Relaxed structures: HfPdNi2Ge2

In HfPdNi2Ge2, a fraction x of the Hf atoms was replaced by V. Every composition used one cell of 12 atoms with 2 of these sites, and the atoms and the lattice relaxed.

VPdNi2Ge2 (P4mm), relaxed in PBEsol (VASP):
{"group": "P4mm", "cell": {"a": 3.571, "c": 6.175}, "sites": [["Ge", "1a", 0, 0, 0.7451], ["Ge", "1b", 0.5, 0.5, 0.2548], ["Ni", "2c", 0, 0.5, 0.9954], ["Pd", "1a", 0, 0, 0.3507], ["V", "1b", 0.5, 0.5, 0.6586]]}
